Relaxed structures: MgPtIn

Films of MgPtIn with (100) faces were cut to different thicknesses. Each has the bulk's composition, and bare surfaces. The in-plane lattice was held at the bulk's, and all atoms relaxed.

MgPtIn (I4mm), relaxed in PBEsol:
{"group": "I4mm", "cell": {"a": 3.469, "c": 8.804}, "sites": [["In", "2a", 0, 0, 0.3164], ["Mg", "2a", 0, 0, 0.9993], ["Pt", "2a", 0, 0, 0.65]]}

MgPtIn (I4mm), relaxed in r2SCAN+SOC:
{"group": "I4mm", "cell": {"a": 3.481, "c": 8.836}, "sites": [["In", "2a", 0, 0, 0.3166], ["Mg", "2a", 0, 0, 0.9999], ["Pt", "2a", 0, 0, 0.6492]]}

The (100) surface of MgPtIn (I4mm), 5.2 Å film, relaxed in r2SCAN:
9
Lattice="8.8518 0 0 0 3.4827 0 0 0 16.4664" pbc="T T F"
In 7.361 1.741 6.243
Pt 1.195 1.741 6.701
Mg 4.473 1.741 6.664
In 2.695 0 8.233
Pt 5.864 0 8.233
Mg 8.731 0 8.233
Pt 1.195 1.741 9.766
Mg 4.473 1.741 9.803
In 7.361 1.741 10.223

The (100) surface of MgPtIn (I4mm), 5.2 Å film, relaxed in PBEsol:
9
Lattice="8.8042 0 0 0 3.4694 0 0 0 16.4664" pbc="T T F"
In 7.324 1.735 6.276
Mg 4.418 1.735 6.636
Pt 1.219 1.735 6.704
In 2.698 0 8.233
Pt 5.807 0 8.233
Mg 8.689 0 8.233
Pt 1.219 1.735 9.762
Mg 4.418 1.735 9.83
In 7.324 1.735 10.19

The (100) surface of MgPtIn (I4mm), 5.2 Å film, relaxed in r2SCAN+SOC:
9
Lattice="8.8358 0 0 0 3.4807 0 0 0 16.4664" pbc="T T F"
In 7.348 1.74 6.259
Pt 1.205 1.74 6.704
Mg 4.454 1.74 6.655
In 2.699 0 8.233
Pt 5.837 0 8.233
Mg 8.719 0 8.233
Pt 1.205 1.74 9.763
Mg 4.454 1.74 9.812
In 7.348 1.74 10.208

The (100) surface of MgPtIn (I4mm), 8.7 Å film, relaxed in r2SCAN:
15
Lattice="8.8518 0 0 0 3.4827 0 0 0 19.9328" pbc="T T F"
In 7.388 1.741 6.43
Mg 4.365 1.741 6.512
Pt 1.252 1.741 6.787
Pt 5.753 0 8.043
In 2.807 0 8.169
Mg 8.838 0 8.335
Pt 1.399 1.741 9.966
Mg 4.398 1.741 9.966
In 7.12 1.741 9.966
Mg 8.838 0 11.598
In 2.807 0 11.764
Pt 5.753 0 11.89
Pt 1.252 1.741 13.146
Mg 4.365 1.741 13.421
In 7.388 1.741 13.503

The (100) surface of MgPtIn (I4mm), 8.7 Å film, relaxed in PBEsol:
15
Lattice="8.8042 0 0 0 3.4694 0 0 0 19.9328" pbc="T T F"
In 7.353 1.735 6.439
Mg 4.316 1.735 6.504
Pt 1.269 1.735 6.804
Pt 5.724 0 8.057
In 2.798 0 8.2
Mg 8.779 0 8.334
Pt 1.378 1.735 9.966
Mg 4.383 1.735 9.966
In 7.088 1.735 9.966
Mg 8.779 0 11.599
In 2.798 0 11.733
Pt 5.724 0 11.876
Pt 1.269 1.735 13.129
Mg 4.316 1.735 13.429
In 7.353 1.735 13.494

The (100) surface of MgPtIn (I4mm), 8.7 Å film, relaxed in r2SCAN+SOC:
15
Lattice="8.8358 0 0 0 3.4807 0 0 0 19.9328" pbc="T T F"
In 7.377 1.74 6.438
Mg 4.347 1.74 6.508
Pt 1.258 1.74 6.791
Pt 5.743 0 8.037
In 2.805 0 8.175
Mg 8.82 0 8.335
Pt 1.392 1.74 9.966
Mg 4.391 1.74 9.966
In 7.107 1.74 9.966
Mg 8.82 0 11.598
In 2.805 0 11.758
Pt 5.743 0 11.896
Pt 1.258 1.74 13.142
Mg 4.347 1.74 13.424
In 7.377 1.74 13.495

The (100) surface of MgPtIn (I4mm), 12.1 Å film, relaxed in r2SCAN:
21
Lattice="8.8518 0 0 0 3.4827 0 0 0 23.3992" pbc="T T F"
In 7.399 1.741 6.322
Mg 4.396 1.741 6.543
Pt 1.256 1.741 6.74
Pt 5.792 0 8.05
In 2.767 0 8.177
Mg 8.823 0 8.282
Mg 4.422 1.741 9.907
In 7.177 1.741 9.938
Pt 1.328 1.741 10.031
In 2.823 0 11.7
Pt 5.73 0 11.7
Mg 8.821 0 11.7
Pt 1.328 1.741 13.369
Mg 4.422 1.741 13.492
In 7.177 1.741 13.462
Mg 8.823 0 15.117
In 2.767 0 15.222
Pt 5.792 0 15.349
Pt 1.256 1.741 16.659
Mg 4.396 1.741 16.857
In 7.399 1.741 17.077

The (100) surface of MgPtIn (I4mm), 12.1 Å film, relaxed in PBEsol:
21
Lattice="8.8042 0 0 0 3.4694 0 0 0 23.3992" pbc="T T F"
In 7.364 1.735 6.354
Mg 4.339 1.735 6.534
Pt 1.276 1.735 6.763
Pt 5.75 0 8.067
In 2.764 0 8.214
Mg 8.774 0 8.292
Mg 4.397 1.735 9.921
In 7.14 1.735 9.935
Pt 1.323 1.735 10.032
In 2.805 0 11.7
Pt 5.715 0 11.7
Mg 8.759 0 11.7
Pt 1.323 1.735 13.367
Mg 4.397 1.735 13.478
In 7.14 1.735 13.464
Mg 8.774 0 15.107
In 2.764 0 15.185
Pt 5.75 0 15.332
Pt 1.276 1.735 16.636
Mg 4.339 1.735 16.865
In 7.364 1.735 17.046

The (100) surface of MgPtIn (I4mm), 12.1 Å film, relaxed in r2SCAN+SOC:
21
Lattice="8.8358 0 0 0 3.4807 0 0 0 23.3992" pbc="T T F"
In 7.388 1.74 6.341
Mg 4.37 1.74 6.533
Pt 1.265 1.74 6.743
Pt 5.776 0 8.039
In 2.769 0 8.183
Mg 8.811 0 8.287
Mg 4.414 1.74 9.908
In 7.164 1.74 9.935
Pt 1.326 1.74 10.031
In 2.819 0 11.7
Pt 5.724 0 11.7
Mg 8.801 0 11.7
Pt 1.326 1.74 13.368
Mg 4.414 1.74 13.491
In 7.164 1.74 13.465
Mg 8.811 0 15.113
In 2.769 0 15.216
Pt 5.776 0 15.36
Pt 1.265 1.74 16.656
Mg 4.37 1.74 16.866
In 7.388 1.74 17.058

The (100) surface of MgPtIn (I4mm), 15.6 Å film, relaxed in r2SCAN:
27
Lattice="8.8518 0 0 0 3.4827 0 0 0 26.8656" pbc="T T F"
In 7.401 1.741 6.379
Mg 4.368 1.741 6.523
Pt 1.263 1.741 6.752
Pt 5.784 0 8.013
In 2.785 0 8.178
Mg 8.837 0 8.299
Mg 4.431 1.741 9.91
In 7.179 1.741 9.942
Pt 1.329 1.741 10.014
In 2.809 0 11.688
Pt 5.733 0 11.728
Mg 8.841 0 11.695
Pt 1.319 1.741 13.433
Mg 4.411 1.741 13.433
In 7.221 1.741 13.433
Pt 5.733 0 15.137
In 2.809 0 15.177
Mg 8.841 0 15.171
Pt 1.329 1.741 16.852
In 7.179 1.741 16.924
Mg 4.431 1.741 16.955
Mg 8.837 0 18.567
In 2.785 0 18.687
Pt 5.784 0 18.853
Pt 1.263 1.741 20.114
Mg 4.368 1.741 20.342
In 7.401 1.741 20.487

The (100) surface of MgPtIn (I4mm), 15.6 Å film, relaxed in PBEsol:
27
Lattice="8.8042 0 0 0 3.4694 0 0 0 26.8656" pbc="T T F"
In 7.365 1.735 6.409
Mg 4.32 1.735 6.524
Pt 1.278 1.735 6.782
Pt 5.745 0 8.044
In 2.78 0 8.217
Mg 8.783 0 8.316
Mg 4.402 1.735 9.931
In 7.139 1.735 9.947
Pt 1.329 1.735 10.02
In 2.792 0 11.699
Pt 5.714 0 11.736
Mg 8.783 0 11.696
Pt 1.316 1.735 13.433
Mg 4.382 1.735 13.433
In 7.187 1.735 13.433
Pt 5.714 0 15.13
In 2.792 0 15.167
Mg 8.783 0 15.169
Pt 1.329 1.735 16.845
Mg 4.402 1.735 16.934
In 7.139 1.735 16.918
In 2.78 0 18.648
Mg 8.783 0 18.55
Pt 5.745 0 18.822
Pt 1.278 1.735 20.084
Mg 4.32 1.735 20.342
In 7.365 1.735 20.457

The (100) surface of MgPtIn (I4mm), 15.6 Å film, relaxed in r2SCAN+SOC:
27
Lattice="8.8358 0 0 0 3.4807 0 0 0 26.8656" pbc="T T F"
In 7.389 1.74 6.393
Mg 4.346 1.74 6.515
Pt 1.27 1.74 6.756
Pt 5.766 0 8.006
In 2.785 0 8.183
Mg 8.822 0 8.303
Mg 4.421 1.74 9.914
In 7.165 1.74 9.941
Pt 1.328 1.74 10.014
In 2.805 0 11.691
Pt 5.728 0 11.728
Mg 8.823 0 11.695
Pt 1.318 1.74 13.433
Mg 4.403 1.74 13.433
In 7.211 1.74 13.433
Pt 5.728 0 15.137
In 2.805 0 15.175
Mg 8.823 0 15.171
Pt 1.328 1.74 16.852
In 7.165 1.74 16.925
Mg 4.421 1.74 16.952
Mg 8.822 0 18.563
In 2.785 0 18.682
Pt 5.766 0 18.859
Pt 1.27 1.74 20.11
Mg 4.346 1.74 20.351
In 7.389 1.74 20.472
